Relaxed structures: MgAl2

Films of MgAl2 with (0001) faces were cut to different thicknesses. Each has the bulk's composition, and bare surfaces. Indices refer to the conventional cell of the ordered crystal (P-3m1). On the cubic axes of the simpler crystal in which Mg and Al aren't told apart, (0001) is of the type {111}. The in-plane lattice was held at the bulk's, and all atoms relaxed.

The (0001) surface of MgAl2 (P-3m1), 7.2 Å film, relaxed in PBEsol (Quantum ESPRESSO):
3
Lattice="2.9604 0 0 -1.4802 2.5638 0 0 0 17.8999" pbc="T T F"
Al 0 1.709 6.479
Mg 0 0 8.95
Al 1.48 0.855 11.421

The (0001) surface of MgAl2 (P-3m1), 14.3 Å film, relaxed in PBEsol (Quantum ESPRESSO):
6
Lattice="2.9604 0 0 -1.4802 2.5638 0 0 0 25.0519" pbc="T T F"
Al 0 1.709 6.437
Mg 0 0 8.93
Al 1.48 0.855 11.393
Al 0 1.709 13.659
Mg 0 0 16.122
Al 1.48 0.855 18.614

The (0001) surface of MgAl2 (P-3m1), 21.5 Å film, relaxed in PBEsol (Quantum ESPRESSO):
9
Lattice="2.9604 0 0 -1.4802 2.5638 0 0 0 32.204" pbc="T T F"
Al 0 1.709 6.466
Mg 0 0 8.955
Al 1.48 0.855 11.396
Al 0 1.709 13.646
Mg 0 0 16.102
Al 1.48 0.855 18.558
Al 0 1.709 20.808
Mg 0 0 23.249
Al 1.48 0.855 25.738
